Hexagonal FeTaS2Te2 from first principles

FeTaS2Te2 was modelled from FeNbS2Te2 (P-6m2; itself made from WTe2 by substitution) by replacing Nb by Ta.

rev-vdW-DF2: plane-wave DFT (VASP), gave the structure
SCAN: meta-GGA DFT (GPAW), at the rev-vdW-DF2 geometry
LDA: plane-wave DFT (GPAW), relaxed for itself

Computing times, on virtual CPUs of a shared server
Method | k-points | One run
rev-vdW-DF2 (VASP) | 14×14×3 | not given
LDA (GPAW) | 14×14×3 | 16 min on 4 CPUs
SCAN (GPAW) | 14×14×3 | 5.6 min on 6 CPUs
One run is the wall time to compute the 6-atom cell from scratch, at fixed geometry with those k-points, plus any analysis of its bands, orbitals and charges, which differs between methods.

A machine-learned potential finds that this structure, once disturbed, distorts and gains at least 53 meV per atom. The density of states is a broadened average over interpolated bands, and can be 20% or more from the value at the Fermi level itself. The formation energy's elemental references include the S8 molecule. The spins were started parallel, and another order may lie lower.

data_FeTaS2Te2
_symmetry_space_group_name_H-M 'P-6m2'
_symmetry_Int_Tables_number 187
_cell_length_a 3.401
_cell_length_b 3.401
_cell_length_c 12.492
_cell_angle_alpha 90
_cell_angle_beta 90
_cell_angle_gamma 120
loop_
_atom_site_label
_atom_site_fract_x
_atom_site_fract_y
_atom_site_fract_z
S1 0.6667 0.3333 0.3997
Fe1 0 0 0.5
Ta1 0.6667 0.3333 0
Te1 0 0 0.1589

Method | Formation energy (eV/atom) | Spin moment per atom (μB) | Volume per atom (Å³) | Density of states at E_F (states/eV per atom)
rev-vdW-DF2 | −0.260 | 0.24 | 20.85 | 1.12
SCAN | n/a | 0.45 | n/a | 0.79
LDA | −0.332 | 0.17 | 19.16 | 1.00

It has no band gap in rev-vdW-DF2, and the states at the Fermi level are mainly Fe d, Ta d and Te p.